Relaxed structures: SrNiO3

In SrNiO3, a fraction x of the Ni atoms was replaced by Mn. Every composition used one cell of 15 atoms with 3 of these sites, and the atoms and the lattice relaxed.

SrNiO3 (R-3m), spin-polarized, relaxed in r2SCAN:
{"group": "R-3m", "cell": {"a": 5.371, "c": 6.58}, "sites": [["Ni", "3b", 0, 0, 0.5], ["O", "9e", 0, 0.5, 0], ["Sr", "3a", 0, 0, 0]]}

SrNiO3 (started in R-3m), spin-polarized, relaxed in PBEsol:
{"group": "Pm-3m", "cell": {"a": 3.78}, "sites": [["Ni", "1b", 0.5, 0.5, 0.5], ["O", "3c", 0, 0.5, 0.5], ["Sr", "1a", 0, 0, 0]]}

Sr3MnNi2O9 (P-3m1), spin-polarized, relaxed in PBEsol (doubtful):
{"group": "P-3m1", "cell": {"a": 5.328, "c": 6.529}, "sites": [["Mn", "1b", 0, 0, 0.5], ["Ni", "2d", "1/3", "2/3", 0.8338], ["O", "3e", 0, 0.5, 0], ["O", "6i", 0.1647, 0.3294, 0.6628], ["Sr", "1a", 0, 0, 0], ["Sr", "2d", "1/3", "2/3", 0.3281]]}

Sr3Mn2NiO9 (P-3m1), spin-polarized, relaxed in PBEsol:
{"group": "P-3m1", "cell": {"a": 5.342, "c": 6.551}, "sites": [["Mn", "2d", "1/3", "2/3", 0.8235], ["Ni", "1b", 0, 0, 0.5], ["O", "3e", 0, 0.5, 0], ["O", "6i", 0.1678, 0.3356, 0.6726], ["Sr", "1a", 0, 0, 0], ["Sr", "2d", "1/3", "2/3", 0.3268]]}

SrMnO3 (Pm-3m), spin-polarized, relaxed in r2SCAN:
{"group": "Pm-3m", "cell": {"a": 3.802}, "sites": [["Mn", "1b", 0.5, 0.5, 0.5], ["O", "3c", 0, 0.5, 0.5], ["Sr", "1a", 0, 0, 0]]}

SrMnO3 (Pm-3m), spin-polarized, relaxed in PBEsol:
{"group": "Pm-3m", "cell": {"a": 3.782}, "sites": [["Mn", "1b", 0.5, 0.5, 0.5], ["O", "3c", 0, 0.5, 0.5], ["Sr", "1a", 0, 0, 0]]}
